Relaxed structures: V2Se5

The crystal structure of V2Se5 at 3 GPa was changed from I4/mmm to Pbam or P2/m. The composition was held, and the atoms and the lattice relaxed at 3 GPa within each structure's symmetry.

V2Se5 (Pbam), at 3 GPa, spin-polarized, relaxed in PBEsol (ABINIT):
{"group": "Pbam", "cell": {"a": 7.653, "b": 11.222, "c": 3.4}, "sites": [["Se", "2b", 0, 0, 0.5], ["Se", "4g", 0.1604, 0.5083, 0], ["Se", "4h", 0.0094, 0.2601, 0.5], ["V", "4h", 0.2414, 0.8699, 0.5]]}

V2Se5 (P2/m), at 3 GPa, spin-polarized, relaxed in PBEsol (ABINIT):
{"group": "P2/m", "cell": {"a": 4.716, "b": 4.784, "c": 7.602, "beta": 107.54}, "sites": [["Se", "1c", 0, 0, 0.5], ["Se", "2m", 0.3545, 0, 0.1701], ["Se", "2n", 0.1785, 0.5, 0.907], ["V", "2m", 0.1346, 0, 0.8129]]}
